MgIrZn2 (I-4m2)

The starting structure is a calculated one from the Alexandria database (agm003165273).

How was it computed?
r2SCAN: meta-GGA DFT (our DFT code), gave the structure
PBEsol: plane-wave DFT (our DFT code), relaxed for itself

Computing times, on virtual CPUs of a shared AMD EPYC server
Method | k-points | One run
r2SCAN (our DFT code) | 14×14×14 | 78 s on 1 CPU
r2SCAN (VASP) | 14×14×14 | not given
PBEsol (our DFT code) | 14×14×14 | 54 s on 1 CPU
r2SCAN+SOC (our DFT code) | 14×14×14 | 3 min on 1 CPU
r2SCAN-L (VASP) | 14×14×14 | not given
HSE06 (our DFT code) | 11×11×11 | 54 s on 8 CPUs
One run is the wall time to compute the 4-atom cell from scratch, at fixed geometry with those k-points, plus any analysis of its bands, orbitals and charges, which differs between methods.

The plasma energy is the unscreened one, from the bands' slopes on the Fermi surface, which was sampled on a fine grid of its own, and not on the k-mesh. It is not the plasmon's energy, which is shifted by transitions between bands. Among metals that have been measured, Drude fits to optical data mostly come within 10% of such values for simple and noble metals. They are up to about 40% lower for transition metals and their compounds, and lower still for strongly correlated ones. The mean over directions is a root mean square. Spin-orbit coupling can matter with Ir: in tests on metals with 5d elements, it lowered the plasma energy by 5% typically and 17% at most. The product ρλ of resistivity and mean free path follows from the Fermi surface alone, which was sampled on a fine grid of its own, and not on the k-mesh. It assumes one mean free path λ for all electrons, and gives neither ρ nor λ by itself. The smaller it is, the less resistivity a thin film's or wire's surfaces add. As a guide to real films it is rough: among metals that have been measured, fits to resistivity against thickness match it for some, and are larger for most, at times tenfold. The mean over directions is a harmonic one. Spin-orbit coupling can matter with Ir: in tests on W and Pt, it raised ρλ by 10 to 25%.

Where are the atoms?
{"space_group": "I-4m2 (No. 119)", "abc_angstrom": [3.767, 3.767, 8.127], "angles": [90, 90, 90], "sites": [["Mg", "2a", 0, 0, 0], ["Zn", "2b", 0, 0, 0.5], ["Zn", "2c", 0, 0.5, 0.25], ["Ir", "2d", 0.5, 0, 0.25]]}

What does the calculation predict?
Property | r2SCAN | PBEsol
Formation energy (eV/atom) | −0.281 | −0.233
Volume per atom (Å³) | 14.42 | 14.27
Drude plasma energy (mean over directions), in eV | 5.47 | 5.37
Resistivity times mean free path, ρλ (mean over directions), in 10⁻¹⁶ Ω m² | 11.9 | 11.7

It has no band gap in r2SCAN. It has none in HSE06 either.

What is known of its stability?
At 0 K, PBEsol finds an imaginary vibration in a supercell of 500 atoms, which may only come from too few k-points.